Relaxed structures: InGa3Se3S

In InGa3Se3S, one Ga atom in 12 (next to 1 Ga and 3 S) was replaced by Al, Ge or Sn. All runs used one cell of 32 atoms, in which the atoms and the lattice relaxed.

Al substituting for Ga (next to 1 Ga and 3 S) in InGa3Se3S (P3m1), 1 in 12, relaxed in PBE+D3(BJ) (GPAW):
{"group": "P3m1", "cell": {"a": 7.583, "c": 15.948}, "sites": [["Al", "1a", 0, 0, 0.0913], ["Ga", "1a", 0, 0, 0.9347], ["Ga", "1b", "1/3", "2/3", 0.4111], ["Ga", "3d", 0.0024, 0.5012, 0.0811], ["Ga", "3d", 0.3335, 0.1668, 0.4111], ["Ga", "3d", 0.5011, 0.0023, 0.927], ["In", "1b", "1/3", "2/3", 0.5747], ["In", "3d", 0.3336, 0.1668, 0.5748], ["S", "1b", "1/3", "2/3", 0.1461], ["S", "3d", 0.3318, 0.1659, 0.1456], ["Se", "1b", "1/3", "2/3", 0.8553], ["Se", "1c", "2/3", "1/3", 0.337], ["Se", "1c", "2/3", "1/3", 0.6638], ["Se", "3d", 0.1666, 0.3333, 0.3371], ["Se", "3d", 0.1667, 0.3333, 0.6636], ["Se", "3d", 0.3302, 0.1651, 0.8552]]}

Ge substituting for Ga (next to 1 Ga and 3 S) in InGa3Se3S (P3m1), 1 in 12, spin-polarized, relaxed in PBE+D3(BJ) (GPAW):
{"group": "P3m1", "cell": {"a": 7.632, "c": 15.87}, "sites": [["Ga", "1a", 0, 0, 0.9297], ["Ga", "1b", "1/3", "2/3", 0.4099], ["Ga", "3d", 0.001, 0.5005, 0.9275], ["Ga", "3d", 0.334, 0.167, 0.4106], ["Ga", "3d", 0.5002, 0.0004, 0.0818], ["Ge", "1a", 0, 0, 0.0926], ["In", "1b", "1/3", "2/3", 0.5746], ["In", "3d", 0.3339, 0.1669, 0.5751], ["S", "1b", "1/3", "2/3", 0.1453], ["S", "3d", 0.3473, 0.1737, 0.1473], ["Se", "1b", "1/3", "2/3", 0.8538], ["Se", "1c", "2/3", "1/3", 0.3366], ["Se", "1c", "2/3", "1/3", 0.6642], ["Se", "3d", 0.1663, 0.3327, 0.3368], ["Se", "3d", 0.1668, 0.3336, 0.6634], ["Se", "3d", 0.3331, 0.1666, 0.8552]]}

Sn substituting for Ga (next to 1 Ga and 3 S) in InGa3Se3S (P3m1), 1 in 12, spin-polarized, relaxed in PBE+D3(BJ) (GPAW):
{"group": "P3m1", "cell": {"a": 7.653, "c": 15.891}, "sites": [["Ga", "1a", 0, 0, 0.9132], ["Ga", "1b", "1/3", "2/3", 0.4105], ["Ga", "3d", 0.0042, 0.5021, 0.0844], ["Ga", "3d", 0.0042, 0.5021, 0.9296], ["Ga", "3d", 0.3322, 0.1661, 0.411], ["In", "1b", "1/3", "2/3", 0.5753], ["In", "3d", 0.3325, 0.1663, 0.5753], ["S", "1b", "1/3", "2/3", 0.1482], ["S", "3d", 0.348, 0.174, 0.1502], ["Se", "1b", "1/3", "2/3", 0.8546], ["Se", "1c", "2/3", "1/3", 0.3388], ["Se", "1c", "2/3", "1/3", 0.6628], ["Se", "3d", 0.1665, 0.3331, 0.3373], ["Se", "3d", 0.1667, 0.3333, 0.6638], ["Se", "3d", 0.3424, 0.1712, 0.8534], ["Sn", "1a", 0, 0, 0.0816]]}
